Relaxed structures: Nb4SiTe4

Sheets with different numbers of (010) layers were taken from layered Nb4SiTe4, stacked as in the bulk. Indices refer to the conventional cell of the ordered crystal (Pbam). Each sheet stands free in vacuum, and its atoms and in-plane lattice relaxed.

Nb4SiTe4 (Pbam), relaxed in PBE+D3(BJ) (GPAW):
{"group": "Pbam", "cell": {"a": 10.229, "b": 17.785, "c": 4.807}, "sites": [["Nb", "4g", 0.1077, 0.8866, 0], ["Nb", "4g", 0.1982, 0.0635, 0], ["Nb", "4h", 0.0647, 0.124, 0.5], ["Nb", "4h", 0.2179, 0.9646, 0.5], ["Si", "4e", 0, 0, 0.25], ["Te", "4g", 0.1043, 0.2136, 0], ["Te", "4g", 0.132, 0.4371, 0], ["Te", "4h", 0.1584, 0.6068, 0.5], ["Te", "4h", 0.1836, 0.8084, 0.5]]}

A sheet of Nb4SiTe4 (Pbam), 1 layer, relaxed in PBE+D3(BJ) (GPAW):
18
Lattice="10.1424 0 0 0 4.8121 0 0 0 20.6086" pbc="T T F"
Te 8.935 0 6.543
Te 1.822 2.406 6.808
Nb 9.439 2.406 8.1
Nb 1.048 0 8.244
Te 6.634 2.406 8.502
Te 3.731 0 9.101
Nb 8.089 0 9.244
Nb 2.206 2.406 9.605
Si 0 1.203 10.304
Si 0 3.609 10.304
Nb 7.937 2.406 11.004
Nb 2.053 0 11.364
Te 6.411 0 11.508
Te 3.508 2.406 12.106
Nb 9.095 0 12.365
Nb 0.704 2.406 12.508
Te 8.32 2.406 13.801
Te 1.208 0 14.066

A sheet of Nb4SiTe4 (Pbam), 2 layers, relaxed in PBE+D3(BJ) (GPAW):
36
Lattice="10.1975 0 0 0 4.8108 0 0 0 29.5243" pbc="T T F"
Te 9.008 0 6.556
Te 1.838 2.405 6.834
Nb 9.502 2.405 8.108
Nb 1.065 0 8.267
Te 6.687 2.405 8.494
Te 3.747 0 9.145
Nb 8.146 0 9.249
Nb 2.213 2.405 9.635
Si 0.002 1.203 10.311
Si 0.002 3.608 10.311
Nb 7.987 2.405 10.997
Nb 2.047 0 11.403
Te 6.446 0 11.524
Te 3.514 2.405 12.152
Nb 9.135 0 12.35
Nb 0.698 2.405 12.504
Te 8.401 2.405 13.775
Te 1.143 0 14.084
Te 6.242 0 15.441
Te 3.302 2.405 15.749
Nb 5.797 2.405 17.02
Nb 4.036 0 17.174
Te 8.612 2.405 17.373
Te 1.348 0 18
Nb 7.146 0 18.121
Nb 2.889 2.405 18.528
Si 5.1 1.203 19.214
Si 5.1 3.608 19.214
Nb 7.311 2.405 19.889
Nb 3.047 0 20.275
Te 8.846 0 20.379
Te 1.589 2.405 21.03
Nb 6.164 0 21.258
Nb 4.404 2.405 21.416
Te 6.937 2.405 22.69
Te 3.91 0 22.969
